Relaxed structures: GaAl2BN4

In GaAl2BN4, every B atom was replaced by P or In. Each began in the structure of GaAl2BN4, and the atoms and the lattice relaxed within its symmetry.

GaAl2BN4 (Pmm2), unstable to distortion according to a learned potential, relaxed in PBE+D3(BJ) (VASP):
{"group": "Pmm2", "cell": {"a": 3.004, "b": 5.9, "c": 5.278}, "sites": [["Al", "1c", 0.5, 0, 0.5016], ["Al", "1d", 0.5, 0.5, 0.831], ["B", "1a", 0, 0, 0.0182], ["Ga", "1b", 0, 0.5, 0.3278], ["N", "1a", 0, 0, 0.2968], ["N", "1b", 0, 0.5, 0.6652], ["N", "1c", 0.5, 0, 0.8699], ["N", "1d", 0.5, 0.5, 0.156]]}

GaAl2InN4 (Pmm2), unstable to distortion according to a learned potential, relaxed in PBE+D3(BJ) (VASP):
{"group": "Pmm2", "cell": {"a": 3.269, "b": 5.43, "c": 5.738}, "sites": [["Al", "1c", 0.5, 0, 0.5001], ["Al", "1d", 0.5, 0.5, 0.8247], ["Ga", "1b", 0, 0.5, 0.3367], ["In", "1a", 0, 0, 0.0095], ["N", "1a", 0, 0, 0.3637], ["N", "1b", 0, 0.5, 0.6707], ["N", "1c", 0.5, 0, 0.8073], ["N", "1d", 0.5, 0.5, 0.1538]]}

GaAl2PN4 (Pmm2), held on the lattice of GaAl2BN4, relaxed in PBE+D3(BJ) (VASP):
{"group": "Pmm2", "cell": {"a": 3.004, "b": 5.9, "c": 5.278}, "sites": [["Al", "1c", 0.5, 0, 0.5084], ["Al", "1d", 0.5, 0.5, 0.8301], ["Ga", "1b", 0, 0.5, 0.3276], ["N", "1a", 0, 0, 0.3228], ["N", "1b", 0, 0.5, 0.6638], ["N", "1c", 0.5, 0, 0.8563], ["N", "1d", 0.5, 0.5, 0.1554], ["P", "1a", 0, 0, 0.0022]]}
